Relaxed structures: CaC2

Films of CaC2 with (110) faces were cut to different thicknesses. Each has the bulk's composition, and bare surfaces. The in-plane lattice was held at the bulk's, and all atoms relaxed.

The (110) surface of CaC2 (I4/mmm), 8.1 Å film, relaxed in r2SCAN (VASP):
9
Lattice="4.2141 0.0063 0 -0.6611 4.1619 0 0 0 18.4092" pbc="T T F"
C 3.736 0.414 6.438
C -0.183 3.754 6.438
Ca 1.776 2.084 6.531
Ca 0 0 9.205
C 2.254 1.677 9.205
C 1.299 2.491 9.205
Ca 1.776 2.084 11.878
C 3.736 0.414 11.972
C -0.183 3.754 11.972

The (110) surface of CaC2 (I4/mmm), 8.1 Å film, relaxed in PBEsol (Quantum ESPRESSO):
9
Lattice="4.162 -0.0005 0 -0.6595 4.1094 0 0 0 18.4092" pbc="T T F"
C 3.681 0.41 6.478
C -0.178 3.699 6.478
Ca 1.751 2.054 6.567
Ca 0 0 9.205
C 2.232 1.645 9.205
C 1.271 2.464 9.205
Ca 1.751 2.054 11.842
C 3.681 0.41 11.931
C -0.178 3.699 11.931

The (110) surface of CaC2 (I4/mmm), 10.8 Å film, relaxed in r2SCAN (VASP):
12
Lattice="4.2141 0.0063 0 -0.6611 4.1619 0 0 0 21.1138" pbc="T T F"
C 3.736 0.414 6.415
C -0.183 3.754 6.415
Ca 1.776 2.084 6.519
Ca 0 0 9.165
C 2.254 1.677 9.198
C 1.299 2.491 9.198
C 3.737 0.413 11.916
Ca 1.776 2.084 11.949
C -0.184 3.755 11.916
Ca 0 0 14.595
C 2.254 1.677 14.699
C 1.299 2.492 14.699

The (110) surface of CaC2 (I4/mmm), 10.8 Å film, relaxed in PBEsol (Quantum ESPRESSO):
12
Lattice="4.162 -0.0005 0 -0.6595 4.1094 0 0 0 21.1138" pbc="T T F"
C 3.681 0.41 6.475
C -0.178 3.699 6.475
Ca 1.751 2.054 6.576
Ca 0 0 9.185
C 2.232 1.645 9.219
C 1.271 2.464 9.219
C 3.682 0.409 11.895
Ca 1.751 2.054 11.929
C -0.179 3.7 11.895
Ca 0 0 14.538
C 2.232 1.644 14.639
C 1.27 2.465 14.639

The (110) surface of CaC2 (I4/mmm), 13.5 Å film, relaxed in r2SCAN (VASP):
15
Lattice="4.2141 0.0063 0 -0.6611 4.1619 0 0 0 23.8184" pbc="T T F"
C 3.736 0.414 6.4
C -0.183 3.754 6.4
Ca 1.776 2.084 6.5
Ca 0 0 9.153
C 2.254 1.677 9.178
C 1.299 2.491 9.178
C 3.737 0.413 11.909
Ca 1.776 2.084 11.909
C -0.184 3.755 11.909
C 2.254 1.677 14.641
C 1.299 2.491 14.641
Ca 0 0 14.665
Ca 1.776 2.084 17.318
C 3.736 0.414 17.418
C -0.183 3.754 17.418

The (110) surface of CaC2 (I4/mmm), 13.5 Å film, relaxed in PBEsol (Quantum ESPRESSO):
15
Lattice="4.162 -0.0005 0 -0.6595 4.1094 0 0 0 23.8184" pbc="T T F"
C 3.681 0.41 6.477
C -0.178 3.699 6.477
Ca 1.751 2.054 6.575
Ca 0 0 9.191
C 2.232 1.645 9.216
C 1.271 2.464 9.216
C 3.681 0.409 11.909
Ca 1.751 2.054 11.909
C -0.179 3.7 11.909
Ca 0 0 14.628
C 2.232 1.645 14.603
C 1.271 2.464 14.603
Ca 1.751 2.054 17.244
C 3.681 0.41 17.341
C -0.178 3.699 17.341

The (110) surface of CaC2 (I4/mmm), 16.2 Å film, relaxed in r2SCAN (VASP):
18
Lattice="4.2141 0.0063 0 -0.6611 4.1619 0 0 0 26.523" pbc="T T F"
C 3.736 0.414 6.384
C -0.183 3.754 6.384
Ca 1.776 2.084 6.485
Ca 0 0 9.134
C 2.254 1.677 9.162
C 1.299 2.491 9.162
C 3.737 0.413 11.888
Ca 1.776 2.084 11.898
C -0.184 3.755 11.888
Ca 0 0 14.626
C 2.254 1.677 14.635
C 1.299 2.491 14.635
C 3.737 0.413 17.361
Ca 1.776 2.084 17.389
C -0.184 3.755 17.361
Ca 0 0 20.038
C 2.254 1.677 20.14
C 1.299 2.492 20.14

The (110) surface of CaC2 (I4/mmm), 16.2 Å film, relaxed in PBEsol (Quantum ESPRESSO):
18
Lattice="4.162 -0.0005 0 -0.6595 4.1094 0 0 0 26.523" pbc="T T F"
C 3.681 0.41 6.478
C -0.178 3.699 6.478
Ca 1.751 2.054 6.576
Ca 0 0 9.19
C 2.232 1.645 9.218
C 1.271 2.464 9.218
C 3.681 0.409 11.906
Ca 1.751 2.054 11.916
C -0.179 3.7 11.906
Ca 0 0 14.607
C 2.232 1.645 14.617
C 1.271 2.464 14.617
C 3.682 0.409 17.305
Ca 1.751 2.054 17.333
C -0.179 3.7 17.305
Ca 0 0 19.947
C 2.232 1.644 20.045
C 1.27 2.465 20.045
